Relaxed structures: Cu2CdSnSe4

The amount of As in Cu2CdSnSe4 was varied, by putting it in place of one Cu atom in cells of 32 and 16 atoms. In each cell the atoms and the lattice relaxed.

As substituting for Cu in Cu2CdSnSe4 (I-42m), 12.5% As, relaxed in r2SCAN (VASP) (doubtful: the cell's symmetry or starting geometry may have kept it from a lower structure):
{"group": "I-4", "cell": {"a": 8.389, "c": 23.184}, "sites": [["As", "2a", 0, 0, 0], ["Cd", "8g", 0.2421, 0.7498, 0.6285], ["Cu", "2b", 0, 0, 0.5], ["Cu", "2c", 0, 0.5, 0.25], ["Cu", "2d", 0, 0.5, 0.75], ["Cu", "4e", 0, 0, 0.2491], ["Cu", "4f", 0, 0.5, 0.5079], ["Se", "8g", 0.0017, 0.7507, 0.3024], ["Se", "8g", 0.002, 0.2452, 0.5557], ["Se", "8g", 0.0024, 0.7264, 0.0569], ["Se", "8g", 0.0044, 0.7498, 0.8037], ["Sn", "8g", 0.2458, 0.2465, 0.6274]]}

As substituting for Cu in Cu2CdSnSe4 (I-42m), 12.5% As, relaxed in PBEsol (VASP) (doubtful: the cell's symmetry or starting geometry may have kept it from a lower structure):
{"group": "I-4", "cell": {"a": 8.33, "c": 23.02}, "sites": [["As", "2a", 0, 0, 0], ["Cd", "8g", 0.2427, 0.7496, 0.6281], ["Cu", "2b", 0, 0, 0.5], ["Cu", "2c", 0, 0.5, 0.25], ["Cu", "2d", 0, 0.5, 0.75], ["Cu", "4e", 0, 0, 0.2492], ["Cu", "4f", 0, 0.5, 0.5089], ["Se", "8g", 0.0006, 0.2446, 0.555], ["Se", "8g", 0.0008, 0.2495, 0.3017], ["Se", "8g", 0.0017, 0.7498, 0.8027], ["Se", "8g", 0.0033, 0.7257, 0.0562], ["Sn", "8g", 0.2458, 0.2469, 0.6277]]}

As substituting for Cu in Cu2CdSnSe4 (I-42m), 25% As, relaxed in r2SCAN (VASP):
16
Lattice="-2.6324 3.0282 6.0578 3.2712 -2.7244 6.2046 5.8441 5.6874 0.4721" pbc="T T T"
Se 1.041 1.542 1.588
Se 4.329 4.068 2.04
As 3.184 0.239 3.399
Cu 0.08 2.853 3.52
Se 7.432 4.233 4.742
Se 1.64 4.257 4.719
Se 4.361 6.926 4.773
Se 4.918 1.683 5.009
Sn 0.559 0.548 5.917
Sn 0.281 5.759 6.36
Cd 3.33 3.253 6.581
Se 5.049 4.557 8.041
Se 2.014 1.778 8.444
Cu 3.456 5.854 9.258
Cu 6.221 2.972 9.417
Cd 6.357 5.881 12.538

As substituting for Cu in Cu2CdSnSe4 (I-42m), 25% As, relaxed in PBEsol (VASP):
16
Lattice="-2.6154 2.9955 5.9976 3.2626 -2.6652 6.1335 5.8189 5.598 0.487" pbc="T T T"
Se 1.065 1.459 1.641
Se 4.323 4.03 2.063
As 3.157 0.291 3.359
Cu 0.093 2.79 3.488
Se 1.664 4.163 4.653
Se 7.371 4.18 4.706
Se 4.304 6.825 4.74
Se 4.903 1.665 4.958
Sn 0.585 0.63 5.828
Sn 0.317 5.66 6.317
Cd 3.33 3.204 6.539
Se 5.041 4.528 7.962
Se 1.999 1.732 8.339
Cu 3.451 5.791 9.165
Cu 6.177 2.954 9.32
Cd 6.323 5.85 12.419
